SnSiO4 (P63)

This crystal was derived from GeSiO4 (P63; itself made from SiO2 by substitution) by replacing Ge by Sn.

How was it computed?
VASP relaxed the cell in PBE, with PBE PAW potentials (O, Si, Sn_d), a 520 eV cutoff, Gaussian smearing of 0.02 eV. That geometry also served for the hybrid r2SCANh (VASP). A copy was also relaxed with the machine-learned potential MACE-MPA-0.

Computing times, on virtual CPUs of a shared server
Method | k-points | One run
PBE (VASP) | 6×6×3 | 3.5 min on 1 CPU
rSCAN (VASP) | 6×6×3 | 4.5 min on 2 CPUs
r2SCANh (VASP) | 3×3×2 | 5.2 min on 4 CPUs
MACE-MPA-0 | n/a | under 1 s on 1 CPU
One run is the wall time to compute the 12-atom cell from scratch, at fixed geometry with those k-points, plus any analysis of its bands, orbitals and charges, which differs between methods.

A machine-learned potential finds that this structure, once disturbed, distorts and gains at least 17 meV per atom.

What does the calculation predict?
Property | Method and value
Band gap (eV) | PBE gives 2.92, r2SCANh gives 4.45
Formation energy (eV/atom) | PBE gives −2.032, MACE-MPA-0 gives −2.193
Volume per atom (Å³) | PBE gives 19.82, MACE-MPA-0 gives 19.76
Harmonic-mean electron mass (m_e) | PBE gives 0.587

In PBE the gap is indirect; the valence edge is mainly O p; the conduction edge is mainly Sn s, O p and O s. The force field rigid-ion Morse has no result, as it relaxes the crystal to another structure.

What is known of its stability?
At 0 K, PBE finds it unstable, with imaginary vibration at the zone centre (down to 65i cm⁻¹).

Where are the atoms?
The crystal is hexagonal (P63). Its primitive cell in extended XYZ format, in Å:
12
Lattice="2.6956 -4.6689 0 2.6956 4.6689 0 0 0 9.447" pbc="T T T"
O 1.159 1.668 0.038
O 2.024 -0.169 4.761
O 1.83 -2.831 4.761
O 3.367 0.169 0.038
O 4.232 -1.668 4.761
O 2.696 -1.556 6.943
O 2.696 1.556 2.22
O 3.561 2.831 0.038
Si 2.696 -1.556 5.326
Si 2.696 1.556 0.603
Sn 2.696 -1.556 8.873
Sn 2.696 1.556 4.15